Relaxed structures: HfSSe

One point defect at a time was put into a sheet of HfSSe: Se-on-S antisite; Hf vacancy (next to 4 S and 2 Se); Se vacancy. The perfect cell has 36 atoms. Its lattice was held, and the atoms relaxed.

A sheet of HfSSe, relaxed in PBE (GPAW):
36
Lattice="6.4131 11.1279 0 -12.8263 0 0 0 0 16.2419" pbc="T T F"
Se -10.682 0 6.5
Se -4.269 0 6.5
Se -10.682 3.709 6.5
Se -4.269 3.709 6.5
Se -4.269 7.419 6.5
Se 2.144 7.419 6.5
S -7.487 1.855 6.713
S -1.074 1.855 6.713
S -7.487 5.564 6.713
S -1.074 5.564 6.713
S -1.074 9.273 6.713
S 5.339 9.273 6.713
Hf -6.413 0 8.121
Hf 0 0 8.121
Hf -9.62 1.855 8.121
Hf -3.207 1.855 8.121
Hf -6.413 3.709 8.121
Hf 0 3.709 8.121
Hf -3.207 5.564 8.121
Hf 3.207 5.564 8.121
Hf -6.413 7.419 8.121
Hf 0 7.419 8.121
Hf -3.207 9.273 8.121
Hf 3.207 9.273 8.121
S -11.753 1.855 9.529
S -5.339 1.855 9.529
S -5.339 5.564 9.529
S 1.074 5.564 9.529
S -5.339 9.273 9.529
S 1.074 9.273 9.529
Se -8.557 0 9.741
Se -2.144 0 9.741
Se -8.557 3.709 9.741
Se -2.144 3.709 9.741
Se -2.144 7.419 9.741
Se 4.269 7.419 9.741

A neutral Se-on-S antisite in a sheet of HfSSe, 36-atom cell, relaxed in PBE (GPAW):
36
Lattice="6.4131 11.1279 0 -12.8263 0 0 0 0 16.2419" pbc="T T F"
Se -10.69 0.011 6.513
Se -4.265 0 6.488
Se -10.69 3.698 6.513
Se -4.265 3.709 6.488
Se -4.27 7.423 6.49
Se 2.143 7.414 6.49
S -7.483 1.855 6.706
S -1.059 1.855 6.726
S -7.49 5.561 6.701
S -1.076 5.569 6.706
S -1.076 9.276 6.701
S 5.337 9.268 6.706
Hf -9.599 1.855 8.121
Hf -3.209 1.855 8.115
Hf -6.41 3.712 8.11
Hf -0.011 3.728 8.12
Hf -3.21 5.566 8.11
Hf 3.207 5.565 8.118
Hf -6.413 7.414 8.111
Hf 0 7.424 8.111
Hf -3.206 9.272 8.118
Hf 3.203 9.271 8.11
Hf 0.003 11.125 8.11
Hf 6.402 11.109 8.12
S -5.339 1.855 9.519
S -5.34 5.564 9.521
S 1.076 5.579 9.525
S -5.338 9.258 9.525
S 1.073 9.273 9.521
Se -11.753 1.855 9.731
Se -8.542 3.718 9.737
Se -2.16 3.716 9.736
Se -2.144 7.418 9.733
Se 4.269 7.419 9.733
Se -2.129 11.119 9.737
Se 4.253 11.122 9.736

A neutral Hf vacancy (next to 4 S and 2 Se) in a sheet of HfSSe, 36-atom cell, spin-polarized, relaxed in PBE (GPAW):
35
Lattice="6.4131 11.1279 0 -12.8263 0 0 0 0 16.2419" pbc="T T F"
Se -4.332 0 6.415
Se -4.308 3.768 6.444
Se 2.106 7.359 6.444
Se -10.644 3.696 6.512
Se -4.231 7.432 6.512
Se -10.697 0 6.692
S -7.522 1.849 6.743
S -1.115 1.983 6.68
S -7.496 5.537 6.711
S -1.083 5.591 6.711
S -7.529 9.145 6.68
S -1.109 9.278 6.743
Hf -3.161 1.857 7.987
Hf 3.252 9.27 7.987
Hf -6.413 0 8.121
Hf -6.413 3.703 8.121
Hf 0 3.661 8.121
Hf -3.207 5.564 8.121
Hf 3.207 5.564 8.121
Hf 0 7.425 8.121
Hf -6.413 7.466 8.121
Hf -9.665 1.857 8.255
Hf -3.252 9.27 8.255
Se -2.13 0 9.55
S -5.304 1.849 9.498
S -5.331 5.537 9.531
S 1.083 5.591 9.531
S 1.109 9.278 9.498
S 1.115 1.983 9.562
S -5.298 9.145 9.562
Se -2.182 3.696 9.73
Se 4.231 7.432 9.73
Se -8.494 0 9.827
Se -8.519 3.768 9.798
Se -2.106 7.359 9.798

A neutral Se vacancy in a sheet of HfSSe, 36-atom cell, spin-polarized, relaxed in PBE (GPAW):
35
Lattice="6.4131 11.1279 0 -12.8263 0 0 0 0 16.2419" pbc="T T F"
Se -4.342 0 6.449
Se -4.279 3.72 6.374
Se 2.135 7.408 6.374
Se -10.611 3.636 6.518
Se -4.197 7.492 6.518
S -1.075 1.768 6.737
S -1.042 5.51 6.667
S -7.455 5.618 6.667
S 5.339 9.36 6.737
S -7.565 1.879 6.752
S -1.152 9.249 6.752
Hf -6.453 0 8.1
Hf -3.297 1.885 8.06
Hf 0.023 3.674 8.08
Hf -6.35 3.781 8.068
Hf -3.181 5.467 8.069
Hf 3.232 5.661 8.069
Hf 0.063 7.347 8.068
Hf -6.39 7.453 8.08
Hf 3.116 9.243 8.06
Hf -0.336 0 8.35
Hf -9.462 2.145 8.359
Hf -3.049 8.982 8.359
S -11.707 1.766 9.444
S -5.293 9.362 9.444
S -5.355 1.864 9.497
S 1.088 5.545 9.494
S -5.325 5.583 9.494
S 1.059 9.263 9.497
Se -8.619 0 9.704
Se -2.134 3.69 9.719
Se 4.279 7.438 9.719
Se -2.341 0 9.852
Se -8.452 3.877 9.862
Se -2.039 7.251 9.862
